Tetragonal WCr2PtC from first principles

This crystal was modelled from WCr2PtN (P4/mmm) by replacing N by C.

How was it computed?
r2SCAN: meta-GGA DFT (our DFT code), gave the structure
HSE06: hybrid DFT (our DFT code), relaxed for itself
PBEsol: plane-wave DFT (our DFT code), relaxed for itself

Computing times, on virtual CPUs of a shared AMD EPYC server
Method | k-points | One run
r2SCAN (our DFT code) | 8×8×4 | 2.3 min on 1 CPU
PBEsol (our DFT code) | 8×8×4 | 81 s on 1 CPU
SCAN (VASP) | 8×8×4 | not given
TM (VASP) | 8×8×4 | not given
HSE06 (our DFT code) | 8×8×4 | 2.1 min on 12 CPUs
HSE03 (VASP) | 5×5×2 | not given
PBEsol+DMFT (w2dynamics) | 14×14×14 | not given
One run is the wall time to compute the 10-atom cell from scratch, at fixed geometry with those k-points, plus any analysis of its bands, orbitals and charges, which differs between methods. DMFT's k-points and times are for primitive cells, which can have fewer atoms, and one run covers its bands and all the iterations of its loop.

A machine-learned potential finds that this structure, once disturbed, distorts and gains at least 9 meV per atom. r2SCAN tends to overstate a metal's moments. The formation energy's elemental references include diamond-cubic C. HSE06 tends to make a metal's bands too wide and its moments too large, so a GGA is often nearer to measurement. The density of states is a broadened average over interpolated bands, and can be 20% or more from the value at the Fermi level itself. Bulk WCr2PtC was computed with one antiparallel order, which can lower its symmetry. At its relaxed geometry under PBEsol, the parallel order ends within 15 meV per magnetic atom, so the true order is left open. That test may not hold for r2SCAN, which finds much larger moments.

Where are the atoms?
The crystal is tetragonal (P4/mmm). Its 10-atom cell in fractional coordinates:
a, b, c = 3.943, 3.943, 8.153 Å; α, β, γ = 90°, 90°, 90°
C 0 0 0.25
C 0 0 0.75
Cr 0 0.5 0.25
Cr 0.5 0 0.25
Cr 0 0.5 0.75
Cr 0.5 0 0.75
W 0 0 0
W 0 0 0.5
Pt 0.5 0.5 0
Pt 0.5 0.5 0.5

What does the calculation predict?
Formation energy (eV/atom): r2SCAN gives −0.056, HSE06 gives 0.030, PBEsol gives −0.077
Volume per atom (Å³): r2SCAN gives 12.68, HSE06 gives 12.88, PBEsol gives 12.07
Bulk modulus (GPa): r2SCAN gives 225, PBEsol gives 276
Density of states within 0.4 eV of E_F (states/eV per atom): r2SCAN gives 0.68, HSE06 gives 0.39, PBEsol gives 0.92

It has no band gap in r2SCAN, and the states at the Fermi level are mainly Cr d and W d. It has none in HSE06 either. Dynamical mean-field theory (PBEsol+DMFT in w2dynamics; U = 5.7 eV and J = 0.7 eV on Cr d) describes the paramagnet at 600 K. Such results depend on U and J. The paramagnet is a metal whose quasiparticles are damped, so its mass enhancement is rough. It has a mass enhancement of 1.9 and unscreened d moments of up to 1.0 μB.

What is known of its stability?
At 0 K, PBEsol finds no imaginary vibration at the zone centre.